Relaxed structures: InB4Sb5

One point defect at a time was put into InB4Sb5: B vacancy (site 1 of 2); Sb vacancy (next to 2 B); Li interstitial. The perfect cell has 30 atoms. Its lattice was held, and the atoms relaxed.

A neutral B vacancy (site 1 of 2) in InB4Sb5 (Cm), 30-atom cell, relaxed in r2SCAN:
29
Lattice="-3.8334 0 5.5242 7.672 0 5.5278 -1.9167 9.8182 2.7621" pbc="T T T"
B -1.872 2.127 2.77
B 1.896 2.132 2.755
Sb 3.843 2.33 3.947
Sb 0.008 5.866 4.044
Sb 0.022 2.296 4.051
Sb 0.007 9.816 4.588
In 3.617 0.065 5.507
B 3.813 4.02 5.508
B 0.018 4.063 5.506
B -3.826 7.697 5.514
B 0 7.659 5.508
Sb -1.917 3.919 6.798
Sb 5.775 3.911 6.791
Sb -1.906 7.506 6.805
Sb 1.904 7.499 6.817
Sb 1.928 3.947 6.892
Sb 5.724 0.014 7.342
Sb 1.906 0.012 7.744
B 5.765 5.723 8.248
B -1.909 5.724 8.25
B 1.908 5.764 8.294
In -1.721 9.809 8.313
Sb 3.828 2.403 9.424
Sb -0.012 5.843 9.599
Sb 3.85 5.904 9.58
In 3.825 0.086 10.899
B 3.863 4.082 10.991
B -0.015 7.599 11.037
Sb 1.918 7.483 12.32

A neutral B vacancy (site 1 of 2) in InB4Sb5 (Cm), 30-atom cell, relaxed in PBEsol:
29
Lattice="-3.7672 0 5.4887 7.5312 0 5.4865 -1.8836 9.8284 2.7444" pbc="T T T"
B 1.884 2.136 2.719
B -1.864 2.127 2.75
Sb 3.821 2.354 3.917
Sb 0.026 2.303 4.012
Sb 0.01 5.866 4.01
Sb 0.048 9.823 4.57
In 3.486 0.069 5.432
B 3.743 4.039 5.465
B 0.021 4.07 5.454
B 0.006 7.658 5.451
Sb -1.879 3.919 6.744
Sb 1.891 3.939 6.841
Sb 5.66 3.919 6.754
Sb -1.869 7.506 6.752
Sb 1.867 7.489 6.774
Sb 5.571 0.014 7.305
Sb 1.87 0.029 7.781
B -1.874 5.722 8.182
B 5.651 5.719 8.197
B 1.87 5.754 8.232
In -1.63 9.819 8.232
Sb 3.703 2.422 9.362
Sb -0.015 5.851 9.536
Sb 3.771 5.911 9.523
In 3.747 0.093 10.827
B 3.779 4.096 10.921
B -0.019 7.606 10.959
B 3.762 7.71 10.963
Sb 1.873 7.481 12.251

A neutral Sb vacancy (next to 2 B) in InB4Sb5 (Cm), 30-atom cell, relaxed in r2SCAN:
29
Lattice="-3.8334 0 5.5242 7.672 0 5.5278 -1.9167 9.8182 2.7621" pbc="T T T"
Sb 1.779 0 1.804
B 1.936 2.111 2.776
Sb -0.029 2.31 3.973
Sb 0.017 5.901 4.047
Sb 3.87 2.213 4.072
B 3.832 4.066 5.433
In -0.042 0 5.462
B 0.005 4.066 5.468
B 0.019 7.707 5.538
In 4.378 0 5.841
In 7.126 0 5.87
Sb -1.946 7.508 6.735
Sb -1.9 3.917 6.809
Sb 1.926 3.925 6.788
Sb 5.751 4.011 6.755
Sb 1.953 7.605 6.834
Sb 2.039 0 7.285
B -1.912 5.752 8.23
B 1.915 5.752 8.195
B 5.779 5.816 8.223
B 1.928 2.129 8.264
B 5.729 2.407 8.3
Sb 3.85 2.185 9.545
Sb 3.834 5.808 9.517
Sb 0.009 5.893 9.55
B 3.863 4.003 10.985
B 0.012 7.689 11.026
B 3.812 7.411 11.062
Sb 1.933 7.633 12.307

A neutral Sb vacancy (next to 2 B) in InB4Sb5 (Cm), 30-atom cell, relaxed in PBEsol:
29
Lattice="-3.7672 0 5.4887 7.5312 0 5.4865 -1.8836 9.8284 2.7444" pbc="T T T"
Sb 1.779 0 1.822
B 1.912 2.116 2.757
Sb -0.035 2.32 3.931
Sb 0.017 5.91 4.018
Sb 3.794 2.216 4.074
In -0.039 0 5.386
B -0.001 4.072 5.419
B 3.752 4.079 5.4
B 0.028 7.712 5.502
In 7.027 0 5.825
In 4.311 0 5.874
Sb 1.878 3.927 6.749
Sb 5.646 4.023 6.7
Sb -1.919 7.508 6.675
Sb -1.867 3.918 6.762
Sb 1.911 7.613 6.818
Sb 1.968 0 7.272
B 1.869 5.75 8.144
B 1.874 2.131 8.216
B 5.617 2.365 8.184
B -1.885 5.757 8.164
B 5.674 5.823 8.154
Sb 3.762 5.806 9.445
Sb 3.778 2.189 9.474
Sb -0.005 5.901 9.493
B 3.791 4.006 10.898
B 3.734 7.463 10.929
B -0.01 7.697 10.961
Sb 1.895 7.64 12.218

A neutral Li interstitial in InB4Sb5 (Cm), 30-atom cell, relaxed in r2SCAN:
31
Lattice="-3.8334 0 5.5242 7.672 0 5.5278 -1.9167 9.8182 2.7621" pbc="T T T"
B 1.848 2.123 2.773
Sb 3.776 2.281 4.034
Sb -0.06 2.301 4.055
Sb -0.06 5.87 4.069
Sb -0.039 9.788 4.658
B 3.783 4.04 5.521
B -0.081 4.061 5.498
B -0.068 7.639 5.535
Sb -1.971 3.916 6.844
Sb 1.812 3.948 6.836
Sb 1.861 7.407 6.767
Sb -1.975 7.47 6.817
Li 3.789 2.032 6.925
Sb 5.738 3.976 6.853
In 1.888 9.682 8.198
B 1.871 2.124 8.309
B 5.693 2.147 8.319
B -1.975 5.719 8.278
B 1.863 5.717 8.288
B 5.696 5.751 8.292
In -1.973 9.795 8.26
In 5.72 9.776 8.279
Sb -0.056 5.843 9.594
Sb 3.78 5.876 9.6
Sb 3.777 2.313 9.658
Sb -0.047 9.766 10.163
Sb 3.797 9.789 10.181
B 3.797 4.09 11.052
B -0.04 7.613 11.054
B 3.772 7.64 11.075
Sb 1.859 7.476 12.336

A neutral Li interstitial in InB4Sb5 (Cm), 30-atom cell, relaxed in PBEsol:
31
Lattice="-3.7672 0 5.4887 7.5312 0 5.4865 -1.8836 9.8284 2.7444" pbc="T T T"
B 1.754 2.136 2.747
Sb -0.117 2.334 4.035
Sb 3.657 2.284 4.004
Sb -0.101 5.881 4.043
Sb 0.143 9.801 4.709
B 3.68 4.05 5.471
B -0.116 4.084 5.461
B -0.132 7.644 5.494
Sb 1.768 7.403 6.727
Sb -1.98 3.92 6.796
Sb 1.747 3.945 6.782
Sb 5.59 4.003 6.805
Sb -2.006 7.451 6.774
Li 3.741 2.019 6.852
In 2.123 9.685 8.124
In -1.798 9.805 8.15
B 1.783 2.111 8.221
B -1.983 5.709 8.22
B 1.789 5.705 8.219
B 5.547 5.764 8.23
In -5.503 9.793 8.204
B 5.525 2.188 8.263
Sb -0.097 5.839 9.522
Sb 3.663 5.878 9.531
Sb 3.636 2.325 9.591
Sb 0.107 9.755 10.104
Sb 3.934 9.816 10.238
B 3.68 4.102 10.967
B -0.107 7.61 10.959
B 3.633 7.634 10.986
Sb 1.758 7.482 12.255
